Tetragonal CoAuZn2 from first principles

This crystal was modelled from MnAuZn2 (P4/mmm; itself made from MnZn by substitution) by replacing Mn by Co.

VASP relaxed the cell in PBEsol, with PBE PAW potentials (Co, Zn, Au), a 500 eV cutoff, Gaussian smearing of 0.1 eV. That geometry also served for r2SCAN+rVV10 (VASP). A copy was also relaxed with the machine-learned potential PET-OMat-S.

Computing times, on virtual CPUs of a shared server
Method | k-points | One run
PBEsol (VASP) | 13×13×5 | 2.7 min on 1 CPU
r2SCAN+rVV10 (VASP) | 13×13×5 | 3.8 min on 4 CPUs
PET-OMat-S | n/a | under 1 s on 1 CPU
One run is the wall time to compute the 4-atom cell from scratch, at fixed geometry with those k-points, plus any analysis of its bands, orbitals and charges, which differs between methods.

The cell's proportions changed by 39% as it relaxed. The density of states is a broadened average over interpolated bands, and can be 20% or more from the value at the Fermi level itself. The Fermi velocity is from interpolated bands, which at times puts it 10 to 20% too low. The spins were started parallel, and another order may lie lower.

Formation energy (eV/atom): PBEsol gives −0.104, PET-OMat-S gives −0.104
Spin moment per atom (μB): PBEsol gives 0.05, r2SCAN+rVV10 gives 0.28
Volume per atom (Å³): PBEsol gives 13.27, PET-OMat-S gives 13.99
Bulk modulus (GPa): PET-OMat-S gives 132
Density of states at E_F (states/eV per atom): PBEsol gives 0.45, r2SCAN+rVV10 gives 0.44
Mean Fermi velocity (10⁵ m/s): PBEsol gives 4.4, r2SCAN+rVV10 gives 5.7

It has no band gap in PBEsol, and the states at the Fermi level are mainly Co d.

At 0 K, PET-OMat-S finds no imaginary vibration in a supercell of 16 atoms.

data_CoAuZn2
_symmetry_space_group_name_H-M 'P4/mmm'
_symmetry_Int_Tables_number 123
_cell_length_a 3.044
_cell_length_b 3.044
_cell_length_c 5.728
_cell_angle_alpha 90
_cell_angle_beta 90
_cell_angle_gamma 90
loop_
_atom_site_label
_atom_site_fract_x
_atom_site_fract_y
_atom_site_fract_z
Co1 0 0 0
Zn1 0.5 0.5 0.22
Au1 0 0 0.5